Relaxed structures: Cd2SiMoO7

A uniaxial stress strained Cd2SiMoO7 along [010]. Positive strain is tensile. Indices refer to the conventional cell of the ordered crystal (Cm). The atoms and the rest of the lattice relaxed, so that the only stress is the imposed one.

Cd2SiMoO7 (Cm), -1% uniaxial strain along [010], relaxed in PBEsol (VASP):
{"group": "Cm", "cell": {"a": 6.629, "b": 9.056, "c": 5.091, "beta": 99.95}, "sites": [["Cd", "4b", 0.0145, 0.3041, 0.4831], ["Mo", "2a", 0.2449, 0, 0.9075], ["O", "2a", 0.071, 0.5, 0.8382], ["O", "2a", 0.361, 0, 0.2487], ["O", "2a", 0.4759, 0.5, 0.9476], ["O", "4b", 0.2516, 0.1675, 0.7287], ["O", "4b", 0.2751, 0.35, 0.2716], ["Si", "2a", 0.2646, 0.5, 0.0911]]}

Cd2SiMoO7 (Cm), -2% uniaxial strain along [010], relaxed in PBEsol (VASP):
{"group": "Cm", "cell": {"a": 6.639, "b": 8.965, "c": 5.111, "beta": 99.7}, "sites": [["Cd", "4b", 0.0146, 0.3034, 0.4832], ["Mo", "2a", 0.2452, 0, 0.9092], ["O", "2a", 0.0714, 0.5, 0.8386], ["O", "2a", 0.3603, 0, 0.2485], ["O", "2a", 0.4761, 0.5, 0.9477], ["O", "4b", 0.2527, 0.1688, 0.7302], ["O", "4b", 0.2741, 0.3488, 0.2698], ["Si", "2a", 0.2641, 0.5, 0.0896]]}

Cd2SiMoO7 (Cm), -3% uniaxial strain along [010], relaxed in PBEsol (VASP):
{"group": "Cm", "cell": {"a": 6.65, "b": 8.873, "c": 5.132, "beta": 99.44}, "sites": [["Cd", "4b", 0.0147, 0.3026, 0.4833], ["Mo", "2a", 0.2455, 0, 0.9108], ["O", "2a", 0.0717, 0.5, 0.8389], ["O", "2a", 0.3597, 0, 0.2483], ["O", "2a", 0.4763, 0.5, 0.9479], ["O", "4b", 0.2538, 0.1701, 0.7316], ["O", "4b", 0.273, 0.3475, 0.2681], ["Si", "2a", 0.2637, 0.5, 0.088]]}

Cd2SiMoO7 (Cm), -3% uniaxial strain along [010], other dimensions held, relaxed in PBEsol (VASP):
{"group": "Cm", "cell": {"a": 6.618, "b": 8.873, "c": 5.069, "beta": 100.18}, "sites": [["Cd", "4b", 0.0157, 0.3032, 0.4844], ["Mo", "2a", 0.2444, 0, 0.9094], ["O", "2a", 0.0693, 0.5, 0.8355], ["O", "2a", 0.3583, 0, 0.2524], ["O", "2a", 0.4736, 0.5, 0.9414], ["O", "4b", 0.255, 0.1716, 0.7341], ["O", "4b", 0.2744, 0.3477, 0.2685], ["Si", "2a", 0.2643, 0.5, 0.0873]]}
